Relaxed structures: Hf2CN

In Hf2CN, every Hf atom was replaced by Ti or Zr. Each began in the structure of Hf2CN, and the atoms and the lattice relaxed within its symmetry.

Hf2CN (R-3m), relaxed in PBE (VASP):
{"group": "R-3m", "cell": {"a": 3.248, "c": 15.923}, "sites": [["C", "3b", 0, 0, 0.5], ["Hf", "6c", 0, 0, 0.2487], ["N", "3a", 0, 0, 0]]}

Hf2CN (R-3m), relaxed in MS2 (VASP):
{"group": "R-3m", "cell": {"a": 3.222, "c": 15.792}, "sites": [["C", "3b", 0, 0, 0.5], ["Hf", "6c", 0, 0, 0.2487], ["N", "3a", 0, 0, 0]]}

Ti2CN (R-3m), relaxed in PBE (VASP):
{"group": "R-3m", "cell": {"a": 3.031, "c": 14.899}, "sites": [["C", "3b", 0, 0, 0.5], ["N", "3a", 0, 0, 0], ["Ti", "6c", 0, 0, 0.2493]]}

Zr2CN (R-3m), relaxed in PBE (VASP):
{"group": "R-3m", "cell": {"a": 3.291, "c": 16.147}, "sites": [["C", "3b", 0, 0, 0.5], ["N", "3a", 0, 0, 0], ["Zr", "6c", 0, 0, 0.2491]]}

Zr2CN (R-3m), relaxed in MS2 (VASP):
{"group": "R-3m", "cell": {"a": 3.279, "c": 16.081}, "sites": [["C", "3b", 0, 0, 0.5], ["N", "3a", 0, 0, 0], ["Zr", "6c", 0, 0, 0.2491]]}

Ti2CN (R-3m), held on the lattice of Hf2CN, relaxed in PBE (VASP):
{"group": "R-3m", "cell": {"a": 3.248, "c": 15.923}, "sites": [["C", "3b", 0, 0, 0.5], ["N", "3a", 0, 0, 0], ["Ti", "6c", 0, 0, 0.2482]]}
